Relaxed structures: BaZnP

The outermost plane of Zn on both faces of a (010) film of BaZnP was replaced by Cu, Cd or Hg. The film has 36 atoms in its cell. They relaxed, at the in-plane lattice that an earlier step gave it.

A (010) film of BaZnP, about 12 Å thick (on the ordered crystal's own axes), relaxed in PBEsol:
36
Lattice="6.6562 -0.017 0 -0.5267 11.3743 0 0 0 23.4085" pbc="T T F"
P 1.156 3.616 6.444
Ba 4.714 4.356 6.378
Ba 1.416 7.001 6.378
P 4.974 7.741 6.444
Zn 6.415 1.245 6.606
Zn -0.285 10.112 6.606
P 5.111 1.965 8.529
P 1.019 9.392 8.529
Ba 1.971 1.501 8.626
Zn 0.471 4.531 8.57
Zn 5.658 6.827 8.57
Ba 4.159 9.857 8.626
Zn 5.883 1.048 10.604
Zn 0.246 10.309 10.604
P 1.389 3.825 10.693
Ba 4.642 4.236 10.683
Ba 1.487 7.122 10.683
P 4.74 7.532 10.693
Ba 1.751 1.434 12.726
P 5.004 1.845 12.716
P 1.126 9.512 12.716
Ba 4.379 9.923 12.726
Zn 0.51 4.622 12.805
Zn 5.62 6.735 12.805
Zn 5.922 1.14 14.839
Ba 4.422 4.169 14.782
Ba 1.707 7.188 14.782
Zn 0.208 10.218 14.839
P 1.282 3.705 14.88
P 4.848 7.652 14.88
Zn -0.022 4.425 16.802
Zn 6.151 6.932 16.802
Ba 1.679 1.314 17.03
P 5.237 2.054 16.965
P 0.892 9.303 16.965
Ba 4.45 10.044 17.03

A (010) film of BaZnP, about 12 Å thick (on the ordered crystal's own axes), relaxed in r2SCAN:
36
Lattice="6.6562 -0.017 0 -0.5267 11.3743 0 0 0 23.4085" pbc="T T F"
Ba 4.694 4.322 6.264
Ba 1.436 7.035 6.264
P 1.188 3.628 6.367
P 4.942 7.729 6.367
Zn 6.42 1.238 6.53
Zn -0.29 10.12 6.53
P 5.122 1.918 8.483
Zn 0.496 4.56 8.503
Zn 5.634 6.798 8.503
P 1.008 9.44 8.483
Ba 1.971 1.494 8.588
Ba 4.159 9.863 8.588
Zn 5.872 1.03 10.602
Zn 0.257 10.327 10.602
P 1.397 3.846 10.671
Ba 4.648 4.221 10.651
Ba 1.482 7.137 10.651
P 4.733 7.511 10.671
P 4.996 1.824 12.738
P 1.134 9.533 12.738
Ba 1.745 1.449 12.757
Zn 0.521 4.64 12.806
Zn 5.609 6.717 12.806
Ba 4.384 9.908 12.757
Ba 4.422 4.176 14.82
Ba 1.707 7.181 14.82
Zn 5.897 1.111 14.905
P 1.271 3.753 14.925
P 4.858 7.605 14.925
Zn 0.232 10.247 14.905
Zn -0.027 4.432 16.879
Zn 6.157 6.925 16.879
P 5.205 2.042 17.041
P 0.924 9.315 17.041
Ba 1.699 1.348 17.144
Ba 4.43 10.009 17.144

A (010) film of BaZnP, about 12 Å thick (on the ordered crystal's own axes), with Cu for the outermost Zn, relaxed in PBEsol:
36
Lattice="6.6562 -0.017 0 -0.5267 11.3743 0 0 0 23.6528" pbc="T T F"
Ba 4.562 4.367 6.357
Ba 1.568 6.99 6.357
P 1.458 3.879 6.546
P 4.671 7.479 6.546
Cu 6.537 2.537 7.275
Cu -0.407 8.82 7.275
P 5.018 1.849 8.651
Zn 0.551 4.66 8.675
Zn 5.578 6.698 8.675
P 1.112 9.508 8.651
Ba 1.969 1.421 8.757
Ba 4.161 9.937 8.757
Zn 5.923 1.075 10.76
P 1.366 3.794 10.805
Ba 4.633 4.219 10.755
Ba 1.497 7.138 10.755
P 4.763 7.564 10.805
Zn 0.206 10.282 10.76
P 5.027 1.876 12.848
P 1.103 9.481 12.848
Ba 1.76 1.451 12.898
Zn 0.47 4.595 12.892
Zn 5.66 6.762 12.892
Ba 4.369 9.906 12.898
Ba 4.424 4.25 14.895
Ba 1.705 7.108 14.895
Zn 5.842 1.011 14.978
P 1.375 3.821 15.002
P 4.754 7.536 15.002
Zn 0.288 10.347 14.978
Cu -0.144 3.133 16.378
Cu 6.274 8.224 16.378
P 4.935 1.791 17.107
P 1.195 9.566 17.107
Ba 1.831 1.303 17.296
Ba 4.298 10.054 17.296

A (010) film of BaZnP, about 12 Å thick (on the ordered crystal's own axes), with Cu for the outermost Zn, relaxed in r2SCAN:
36
Lattice="6.6562 -0.017 0 -0.5267 11.3743 0 0 0 23.6528" pbc="T T F"
Ba 4.563 4.342 6.206
Ba 1.567 7.015 6.206
P 1.434 3.876 6.445
P 4.696 7.481 6.445
Cu 6.529 2.542 7.231
Cu -0.4 8.815 7.231
P 5.029 1.833 8.615
Zn 0.555 4.673 8.609
Zn 5.575 6.684 8.609
P 1.101 9.524 8.615
Ba 1.964 1.416 8.711
Ba 4.165 9.941 8.711
Ba 4.631 4.213 10.73
Ba 1.499 7.145 10.73
Zn 5.91 1.057 10.764
P 1.377 3.817 10.782
P 4.752 7.541 10.782
Zn 0.219 10.3 10.764
Ba 1.762 1.458 12.923
P 5.016 1.854 12.871
Zn 0.483 4.613 12.889
Zn 5.647 6.744 12.889
P 1.114 9.504 12.871
Ba 4.367 9.9 12.923
Ba 4.428 4.254 14.942
Ba 1.701 7.103 14.942
Zn 5.838 0.997 15.043
P 1.364 3.837 15.038
P 4.765 7.52 15.038
Zn 0.291 10.36 15.043
Cu -0.136 3.128 16.422
Cu 6.266 8.229 16.422
P 4.959 1.794 17.208
P 1.17 9.563 17.208
Ba 1.83 1.328 17.447
Ba 4.3 10.029 17.447

A (010) film of BaZnP, about 12 Å thick (on the ordered crystal's own axes), with Cd for the outermost Zn, relaxed in PBEsol:
36
Lattice="6.6562 -0.017 0 -0.5267 11.3743 0 0 0 23.6528" pbc="T T F"
Cd 6.547 1.37 6.355
Cd -0.417 9.987 6.355
P 1.263 3.742 6.55
Ba 4.685 4.366 6.501
Ba 1.444 6.991 6.501
P 4.866 7.616 6.55
P 5.147 1.986 8.639
P 0.982 9.371 8.639
Zn 0.46 4.538 8.694
Zn 5.669 6.819 8.694
Ba 1.96 1.522 8.769
Ba 4.169 9.835 8.769
Zn 5.88 1.05 10.718
Zn 0.249 10.307 10.718
P 1.396 3.837 10.824
Ba 4.647 4.23 10.8
Ba 1.483 7.127 10.8
P 4.734 7.52 10.824
P 4.997 1.833 12.829
P 1.133 9.525 12.829
Ba 1.746 1.44 12.853
Zn 0.513 4.62 12.935
Zn 5.617 6.738 12.935
Ba 4.383 9.917 12.853
Ba 4.433 4.148 14.884
Ba 1.697 7.209 14.884
Zn 5.933 1.132 14.959
P 1.246 3.684 15.014
P 4.884 7.674 15.014
Zn 0.197 10.225 14.959
P 5.13 1.928 17.103
P 1 9.429 17.103
Ba 1.708 1.304 17.152
Ba 4.422 10.053 17.152
Cd -0.154 4.3 17.298
Cd 6.283 7.057 17.298

A (010) film of BaZnP, about 12 Å thick (on the ordered crystal's own axes), with Cd for the outermost Zn, relaxed in r2SCAN:
36
Lattice="6.6562 -0.017 0 -0.5267 11.3743 0 0 0 23.6528" pbc="T T F"
Cd -0.058 1.39 6.23
Cd 6.187 9.967 6.23
Ba 4.668 4.325 6.397
Ba 1.462 7.033 6.397
P 1.283 3.747 6.464
P 4.846 7.611 6.464
P 5.152 1.928 8.592
Zn 0.485 4.562 8.629
Zn 5.645 6.795 8.629
P 0.977 9.429 8.592
Ba 1.95 1.502 8.733
Ba 4.18 9.855 8.733
Zn 5.867 1.032 10.718
Zn 0.262 10.325 10.718
P 1.403 3.857 10.797
Ba 4.651 4.212 10.768
Ba 1.479 7.146 10.768
P 4.727 7.501 10.797
Ba 1.742 1.459 12.884
P 4.99 1.813 12.856
Zn 0.525 4.638 12.935
Zn 5.604 6.719 12.935
P 1.139 9.544 12.856
Ba 4.387 9.899 12.884
Ba 4.443 4.168 14.919
Ba 1.687 7.189 14.919
Zn 5.908 1.108 15.024
Zn 0.222 10.25 15.024
P 1.241 3.742 15.061
P 4.889 7.615 15.061
P 5.109 1.924 17.189
P 1.02 9.434 17.189
Ba 1.725 1.345 17.255
Ba 4.404 10.012 17.255
Cd 6.451 4.28 17.423
Cd -0.321 7.077 17.423

A (010) film of BaZnP, about 12 Å thick (on the ordered crystal's own axes), with Hg for the outermost Zn, relaxed in PBEsol:
36
Lattice="6.6562 -0.017 0 -0.5267 11.3743 0 0 0 23.6528" pbc="T T F"
Hg 6.397 1.459 5.384
Hg -0.268 9.899 5.384
Ba 4.7 4.09 6.466
Ba 1.43 7.268 6.466
P 1.345 4.129 6.603
P 4.785 7.228 6.603
Ba 1.664 1.382 8.386
Ba 4.465 9.975 8.386
P 4.944 1.827 8.674
Zn 0.892 4.482 8.739
Zn 5.237 6.876 8.739
P 1.185 9.53 8.674
Zn 5.833 0.974 10.676
Zn 0.297 10.383 10.676
Ba 4.608 4.098 10.806
Ba 1.521 7.26 10.806
P 1.327 3.908 10.863
P 4.802 7.449 10.863
Ba 1.785 1.572 12.846
P 5.066 1.762 12.79
P 1.064 9.595 12.79
Ba 4.345 9.785 12.846
Zn 0.56 4.696 12.977
Zn 5.57 6.661 12.977
Zn 5.5 1.188 14.914
Zn 0.629 10.169 14.914
P 1.449 3.843 14.979
P 4.681 7.514 14.979
Ba 4.728 4.288 15.267
Ba 1.401 7.07 15.267
P 5.048 1.541 17.05
P 1.081 9.817 17.05
Ba 1.693 1.581 17.187
Ba 4.436 9.777 17.187
Hg -0.004 4.211 18.269
Hg 6.134 7.146 18.269

A (010) film of BaZnP, about 12 Å thick (on the ordered crystal's own axes), with Hg for the outermost Zn, relaxed in r2SCAN:
36
Lattice="6.6562 -0.017 0 -0.5267 11.3743 0 0 0 23.6528" pbc="T T F"
Hg -0.04 1.585 4.886
Hg 6.17 9.772 4.886
Ba 4.721 4.023 6.373
Ba 1.408 7.334 6.373
P 1.383 4.169 6.538
P 4.746 7.188 6.538
Ba 1.638 1.376 8.319
Ba 4.491 9.981 8.319
P 4.917 1.8 8.653
Zn 1.026 4.49 8.69
Zn 5.104 6.868 8.69
P 1.212 9.557 8.653
Zn 5.81 0.944 10.666
Zn 0.32 10.413 10.666
P 1.342 3.929 10.829
Ba 4.616 4.087 10.791
Ba 1.514 7.27 10.791
P 4.787 7.428 10.829
P 5.051 1.741 12.823
P 1.079 9.616 12.823
Ba 1.777 1.583 12.861
Ba 4.352 9.774 12.861
Zn 0.583 4.726 12.987
Zn 5.546 6.632 12.987
Zn 5.367 1.18 14.963
P 1.476 3.87 15
P 4.654 7.487 15
Zn 0.762 10.177 14.963
Ba 4.755 4.294 15.334
Ba 1.375 7.064 15.334
P 5.01 1.501 17.115
P 1.12 9.857 17.115
Ba 1.672 1.647 17.28
Ba 4.458 9.71 17.28
Hg 6.433 4.085 18.767
Hg -0.304 7.273 18.767
